Relaxed structures: AlTaO4

In AlTaO4, every Al atom was replaced by Sc or La. Each began in the structure of AlTaO4, and the atoms and the lattice relaxed within its symmetry.

AlTaO4 (P-4m2), unstable to distortion according to a learned potential, relaxed in LDA (VASP):
{"group": "P-4m2", "cell": {"a": 3.366, "c": 5.05}, "sites": [["Al", "1c", 0.5, 0.5, 0.5], ["O", "2g", 0, 0.5, 0.3253], ["O", "2g", 0, 0.5, 0.824], ["Ta", "1a", 0, 0, 0]]}

LaTaO4 (P-4m2), unstable to distortion according to a learned potential, relaxed in LDA (VASP):
{"group": "P-4m2", "cell": {"a": 3.581, "c": 5.619}, "sites": [["La", "1c", 0.5, 0.5, 0.5], ["O", "2g", 0, 0.5, 0.2489], ["O", "2g", 0, 0.5, 0.8305], ["Ta", "1a", 0, 0, 0]]}

ScTaO4 (P-4m2), held on the lattice of AlTaO4, relaxed in LDA (VASP) (doubtful):
{"group": "P-4m2", "cell": {"a": 3.366, "c": 5.05}, "sites": [["O", "2g", 0, 0.5, 0.2806], ["O", "2g", 0, 0.5, 0.8045], ["Sc", "1c", 0.5, 0.5, 0.5], ["Ta", "1a", 0, 0, 0]]}
